In2Ga3P5 (Cm)

The starting structure is that of GaP (F-43m), with 2/5 of the Ga replaced by In in one ordered arrangement.

Quantum ESPRESSO relaxed the cell in PBE, with GBRV 1.5 ultrasoft PBE pseudopotentials, cutoffs of 50 Ry for the orbitals and 400 Ry for the density, and Gaussian smearing of 0.02 eV. That geometry also served for the hybrid HSE06@PBE (GPAW). A copy was also relaxed with the machine-learned potential PET-MAD-S 1.6.

Computing times, on virtual CPUs of a shared server
Method | k-points | One run
PBE (Quantum ESPRESSO) | 6×6×6 | 4.1 min on 16 CPUs
r2SCAN (VASP) | 6×6×6 | not given
HSE06@PBE (GPAW) | 3×3×3 | not given
PET-MAD-S 1.6 | n/a | under 1 s on 1 CPU
One run is the wall time to compute the 10-atom cell from scratch, at fixed geometry with those k-points, plus any analysis of its bands, orbitals and charges, which differs between methods.

The formation energy's elemental references include orthorhombic P.

Band gap (eV): PBE gives 0.93, HSE06@PBE gives 1.73
Formation energy (eV/atom): PBE gives −0.335, PET-MAD-S 1.6 gives −0.443
Volume per atom (Å³): PBE gives 22.93, PET-MAD-S 1.6 gives 22.29
Bulk modulus (GPa): PET-MAD-S 1.6 gives 72
Highest TO phonon at Γ (cm⁻¹): PET-MAD-S 1.6 gives 366

In PBE the gap is direct; the valence edge is mainly P p; the conduction edge is mainly Ga s and P s.

The measured band gap is 2 eV (Simon et al., 2011; on samples of about this composition whose sites are disordered), while HSE06@PBE gives 1.73 eV.

At 0 K, PBE in the program VASP finds no imaginary vibration at the zone centre.

Monoclinic, Cm (No. 8), with a = 13.297 Å, b = 4.012 Å, c = 9.855 Å, β = 119.3°
P 2a (0.8017, 0, 0.462), 2a (0.3867, 0, 0.834), 2a (0.0158, 0, 0.270), 2a (0.5954, 0, 0.649), 2a (0.2005, 0, 0.034)
Ga 2a (0.6063, 0, 0.412), 2a (0.1933, 0, 0.788), 2a (0.3989, 0, 0.600)
In 2a (0.9971, 0, 0.998), 2a (0.8042, 0, 0.203)

In has 4 P at 2.54 to 2.57 Å; Ga has 4 P at 2.38 to 2.42 Å.